Relaxed structures: Mn2CoB2

The amount of Ni in Mn2CoB2 was varied, by putting it in place of one Mn atom in cells of 30, 20 and 10 atoms. In each cell the atoms and the lattice relaxed.

Mn2CoB2 (Cmmm), spin-polarized, relaxed in PBEsol:
{"group": "Cmmm", "cell": {"a": 2.904, "b": 10.402, "c": 2.85}, "sites": [["B", "4j", 0, 0.2982, 0.5], ["Co", "2c", 0, 0.5, 0.5], ["Mn", "4i", 0, 0.1419, 0]]}

Ni substituting for Mn in Mn2CoB2 (Cmmm), 8.33% Ni, spin-polarized, relaxed in PBEsol:
30
Lattice="-2.9142 0 5.7027 4.3712 -5.1808 0 4.3712 5.1808 0" pbc="T T T"
Mn 5.828 -1.455 0
Mn 2.913 1.47 0.003
Ni 5.828 1.513 0
Mn 4.367 3.717 0.001
B 2.919 -3.096 1.421
B 1.457 -2.078 1.426
B 4.371 -2.095 1.428
Co 1.453 -0.001 1.428
Co 4.373 -0.003 1.437
Co 7.288 -0.005 1.431
B 1.456 2.092 1.425
B 4.369 2.085 1.425
B 2.914 3.083 1.43
Mn 2.913 -1.474 2.844
Mn 5.83 1.457 2.85
Mn 0 -1.466 2.851
Mn 5.829 -1.474 2.859
Mn 0 1.467 2.851
Mn 2.912 1.457 2.853
B 2.915 -3.089 4.277
B 1.457 -2.098 4.273
B 4.371 -2.095 4.275
Co -1.453 -0.001 4.275
Co 1.454 -0.005 4.272
Co 4.37 -0.003 4.266
B 1.453 2.085 4.282
B 4.374 2.085 4.277
B 2.914 3.103 4.277
Mn 1.458 -3.711 5.7
Mn 0.004 -1.464 5.702

Ni substituting for Mn in Mn2CoB2 (Cmmm), 12.5% Ni, spin-polarized, relaxed in PBEsol:
20
Lattice="-5.8246 0 -0.0005 1.4564 -5.1743 2.8508 1.4564 5.1743 2.8508" pbc="T T T"
B -4.368 -2.075 1.42
B -1.456 -2.099 1.422
Co -4.371 -0.004 1.432
Co -1.456 -0.006 1.437
B -4.369 2.084 1.424
B -1.455 2.079 1.421
Mn -4.365 -3.717 2.849
Mn -1.446 3.709 2.844
Mn -1.459 -3.717 2.852
Mn -2.912 -1.452 2.85
Mn 0 -1.469 2.851
Ni -2.912 1.516 2.85
Mn 0 1.461 2.851
Mn 1.447 3.709 2.857
B -1.456 -2.075 4.281
B 1.456 -2.099 4.28
Co -1.453 -0.004 4.269
Co 1.456 -0.006 4.265
B -1.455 2.084 4.277
B 1.456 2.079 4.28

Ni substituting for Mn in Mn2CoB2 (Cmmm), 25% Ni, spin-polarized, relaxed in PBEsol:
10
Lattice="2.9267 0.0001 2.8451 -2.9267 -0.0001 2.8451 1.4632 -5.1552 0" pbc="T T T"
B -0.001 -3.086 1.426
B 1.465 -2.078 1.435
Co -1.465 -0.003 1.432
Mn 1.468 -3.735 2.845
Ni -1.473 -3.647 2.845
Mn 0.011 -1.465 2.845
Mn 2.922 -1.442 2.845
B -0.001 -3.086 4.265
B 1.465 -2.078 4.255
Co -1.465 -0.003 4.259
